Relaxed structures: MoN

A uniaxial stress strained MoN along [1-100]. Positive strain is tensile. The atoms and the rest of the lattice relaxed, so that the only stress is the imposed one.

MoN (P63/mmc), -1.5% uniaxial strain along [1-100], relaxed in PBE:
{"group": "Cmcm", "cell": {"a": 2.87, "b": 4.876, "c": 5.707}, "sites": [["Mo", "4a", 0, 0, 0], ["N", "4c", 0, 0.3357, 0.25]]}

MoN (P63/mmc), -3% uniaxial strain along [1-100], relaxed in PBE:
{"group": "Cmcm", "cell": {"a": 2.883, "b": 4.802, "c": 5.724}, "sites": [["Mo", "4a", 0, 0, 0], ["N", "4c", 0, 0.3383, 0.25]]}

MoN (P63/mmc), -4.5% uniaxial strain along [1-100], relaxed in PBE:
{"group": "Cmcm", "cell": {"a": 2.898, "b": 4.728, "c": 5.739}, "sites": [["Mo", "4a", 0, 0, 0], ["N", "4c", 0, 0.3413, 0.25]]}

MoN (P63/mmc), -4.5% uniaxial strain along [1-100], other dimensions held, relaxed in PBE:
{"group": "Cmcm", "cell": {"a": 2.858, "b": 4.728, "c": 5.689}, "sites": [["Mo", "4a", 0, 0, 0], ["N", "4c", 0, 0.3396, 0.25]]}
